Relaxed structures: MgCdZnO3

Shear strain was applied to MgCdZnO3 between [010] and [001]. The strain is the decrease of the right angle between them, in hundredths of a radian. Indices refer to the conventional cell of the ordered crystal (Cm). Only the atoms relaxed in the strained cells.

MgCdZnO3 (Cm), +1.5% shear strain between [010] and [001], relaxed in PBEsol:
6
Lattice="3.3168 0.0249 0 -0.0354 -4.7141 0 -1.6408 2.3355 -5.018" pbc="T T T"
Mg 1.637 -2.366 -4.982
O 0.019 1.264 -4.889
O 1.662 -1.082 -3.483
Zn -0.004 -0.001 -3.376
O -0.025 -3.748 -1.669
Cd 1.623 -2.315 -1.673

MgCdZnO3 (Cm), +3% shear strain between [010] and [001], relaxed in PBEsol:
6
Lattice="3.3168 0.0498 0 -0.0707 -4.7141 0 -1.6232 2.323 -5.018" pbc="T T T"
Mg 1.615 -2.354 -4.982
O 0.039 1.263 -4.889
O 1.666 -1.07 -3.483
Zn -0.007 -0.001 -3.376
O -0.05 -3.748 -1.669
Cd 1.588 -2.302 -1.673

MgCdZnO3 (Cm), +4.5% shear strain between [010] and [001], relaxed in PBEsol:
6
Lattice="3.3168 0.0746 0 -0.1061 -4.7141 0 -1.6056 2.3106 -5.018" pbc="T T T"
Mg 1.593 -2.341 -4.982
O 0.058 1.262 -4.89
O 1.67 -1.058 -3.482
Zn -0.011 -0.001 -3.376
O -0.075 -3.748 -1.669
Cd 1.552 -2.29 -1.674
